Relaxed structures: TiO2

Shear strain was applied to TiO2 between [001] and [100]. The strain is the decrease of the right angle between them, in hundredths of a radian. Only the atoms relaxed in the strained cells.

TiO2 (Pbcn), +1.8% shear strain between [001] and [100], relaxed in r2SCAN (our DFT code):
{"group": "P2/c", "cell": {"a": 4.546, "b": 5.513, "c": 4.894, "beta": 91.03}, "sites": [["O", "4g", 0.2291, 0.1188, 0.4206], ["O", "4g", 0.2712, 0.3826, 0.9178], ["Ti", "2e", 0, 0.1742, 0.75], ["Ti", "2f", 0.5, 0.3226, 0.25]]}

TiO2 (Pbcn), +1.8% shear strain between [001] and [100], relaxed in PBEsol (our DFT code):
{"group": "P2/c", "cell": {"a": 4.538, "b": 5.495, "c": 4.879, "beta": 91.03}, "sites": [["O", "4g", 0.2287, 0.1189, 0.4204], ["O", "4g", 0.2717, 0.3826, 0.9173], ["Ti", "2e", 0, 0.1736, 0.75], ["Ti", "2f", 0.5, 0.3232, 0.25]]}

TiO2 (Pbcn), +1.8% shear strain between [001] and [100], relaxed in mBEEF (VASP):
{"group": "P2/c", "cell": {"a": 4.541, "b": 5.517, "c": 4.892, "beta": 91.03}, "sites": [["O", "4g", 0.2292, 0.12, 0.42], ["O", "4g", 0.2711, 0.3813, 0.9176], ["Ti", "2e", 0, 0.1752, 0.75], ["Ti", "2f", 0.5, 0.3221, 0.25]]}

TiO2 (Pbcn), +3.6% shear strain between [001] and [100], relaxed in r2SCAN (our DFT code):
{"group": "P2/c", "cell": {"a": 4.546, "b": 5.513, "c": 4.895, "beta": 92.06}, "sites": [["O", "4g", 0.2293, 0.1192, 0.4222], ["O", "4g", 0.2713, 0.3835, 0.9166], ["Ti", "2e", 0, 0.1728, 0.75], ["Ti", "2f", 0.5, 0.3208, 0.25]]}

TiO2 (Pbcn), +3.6% shear strain between [001] and [100], relaxed in PBEsol (our DFT code):
{"group": "P2/c", "cell": {"a": 4.538, "b": 5.495, "c": 4.88, "beta": 92.06}, "sites": [["O", "4g", 0.229, 0.1194, 0.4222], ["O", "4g", 0.2717, 0.3836, 0.916], ["Ti", "2e", 0, 0.1721, 0.75], ["Ti", "2f", 0.5, 0.3214, 0.25]]}

TiO2 (Pbcn), +3.6% shear strain between [001] and [100], relaxed in mBEEF (VASP):
{"group": "P2/c", "cell": {"a": 4.542, "b": 5.517, "c": 4.893, "beta": 92.06}, "sites": [["O", "4g", 0.2295, 0.1207, 0.4212], ["O", "4g", 0.2711, 0.3818, 0.9162], ["Ti", "2e", 0, 0.1721, 0.75], ["Ti", "2f", 0.5, 0.3221, 0.25]]}

TiO2 (Pbcn), +5.4% shear strain between [001] and [100], relaxed in r2SCAN (our DFT code):
{"group": "P2/c", "cell": {"a": 4.547, "b": 5.513, "c": 4.896, "beta": 93.09}, "sites": [["O", "4g", 0.2297, 0.1195, 0.4239], ["O", "4g", 0.2712, 0.3845, 0.9156], ["Ti", "2e", 0, 0.1714, 0.75], ["Ti", "2f", 0.5, 0.319, 0.25]]}

TiO2 (Pbcn), +5.4% shear strain between [001] and [100], relaxed in PBEsol (our DFT code):
{"group": "P2/c", "cell": {"a": 4.539, "b": 5.495, "c": 4.881, "beta": 93.09}, "sites": [["O", "4g", 0.2294, 0.1198, 0.424], ["O", "4g", 0.2717, 0.3848, 0.9148], ["Ti", "2e", 0, 0.1707, 0.75], ["Ti", "2f", 0.5, 0.3195, 0.25]]}

TiO2 (Pbcn), +5.4% shear strain between [001] and [100], relaxed in r2SCAN+D3(BJ)-ATM (our DFT code):
{"group": "P2/c", "cell": {"a": 4.54, "b": 5.5, "c": 4.888, "beta": 93.09}, "sites": [["O", "4g", 0.2299, 0.1191, 0.4242], ["O", "4g", 0.271, 0.3851, 0.9156], ["Ti", "2e", 0, 0.1713, 0.75], ["Ti", "2f", 0.5, 0.3191, 0.25]]}

TiO2 (Pbcn), +5.4% shear strain between [001] and [100], relaxed in mBEEF (VASP):
{"group": "P2/c", "cell": {"a": 4.543, "b": 5.517, "c": 4.894, "beta": 93.09}, "sites": [["O", "4g", 0.2299, 0.1212, 0.4225], ["O", "4g", 0.271, 0.3823, 0.915], ["Ti", "2e", 0, 0.1692, 0.75], ["Ti", "2f", 0.5, 0.3218, 0.25]]}
